Crystal record: AuZn4 (I4/mmm)

This crystal was modelled from AuAg4 (Immm) by replacing Ag by Zn.

Our DFT code relaxed the cell in r2SCAN, with our DFT code's soft PAW datasets, plane waves to 500 eV, Gaussian smearing of 0.1 eV. A copy was also relaxed with the hybrid HSE06 (our DFT code), PBEsol (our DFT code) and the machine-learned potential MACE-MPA-0.

Computing times, on virtual CPUs of a shared AMD EPYC server
Method | k-points | One run
r2SCAN (our DFT code) | 13×13×13 | 93 s on 1 CPU
PBEsol (our DFT code) | 13×13×13 | 61 s on 1 CPU
r2SCAN+SOC (our DFT code) | 13×13×13 | 86 s on 2 CPUs
HSE06 (our DFT code) | 11×11×11 | 37 s on 12 CPUs
HISS (our DFT code) | 11×11×11 | 52 s on 12 CPUs
MACE-MPA-0 | n/a | under 1 s on 1 CPU
One run is the wall time to compute the 5-atom cell from scratch, at fixed geometry with those k-points, plus any analysis of its bands, orbitals and charges, which differs between methods.

The cell's proportions changed by 43% as it relaxed. HSE06 tends to make a metal's bands too wide and its moments too large, so a GGA is often nearer to measurement. The density of states is a broadened average over interpolated bands, and can be 20% or more from the value at the Fermi level itself. A review of the runs doubts the volume per atom, density of states, highest phonon at Γ and formation energy from HSE06 (our DFT code) and HISS (our DFT code), as this method may have relaxed the cell to another structure than the given one.

The crystal is tetragonal (I4/mmm). Its primitive cell in extended XYZ format, in Å:
5
Lattice="-3.3551 0 0 0 3.3551 0 1.6776 -1.6775 -6.6798" pbc="T T T"
Zn -1.678 1.678 -3.981
Zn 0 0 -2.699
Zn -1.678 1.678 -1.372
Zn 0 0 -5.308
Au 0 0 0

Property | Method and value
Formation energy (eV/atom) | r2SCAN gives −0.092, HSE06 gives −0.110, PBEsol gives −0.099, MACE-MPA-0 gives −0.095
Volume per atom (Å³) | r2SCAN gives 15.04, HSE06 gives 15.57, PBEsol gives 14.78, MACE-MPA-0 gives 15.72
Bulk modulus (GPa) | PBEsol gives 105, MACE-MPA-0 gives 80
Density of states at E_F (states/eV per atom) | r2SCAN gives 0.23, HSE06 gives 0.22, PBEsol gives 0.24
Highest phonon at Γ (cm⁻¹) | r2SCAN gives 191, HSE06 gives 186, PBEsol gives 192, MACE-MPA-0 gives 171

It has no band gap in r2SCAN, and the states at the Fermi level are mainly Zn p and Zn s. It has none in HSE06 or HISS either. Local-orbital AM05 in the program SIESTA has no result, as it relaxes the crystal to another structure.

At 0 K, r2SCAN finds no imaginary vibration at the zone centre, though MACE-MPA-0 finds it unstable, with imaginary vibration in a supercell of 80 atoms (down to 36i cm⁻¹).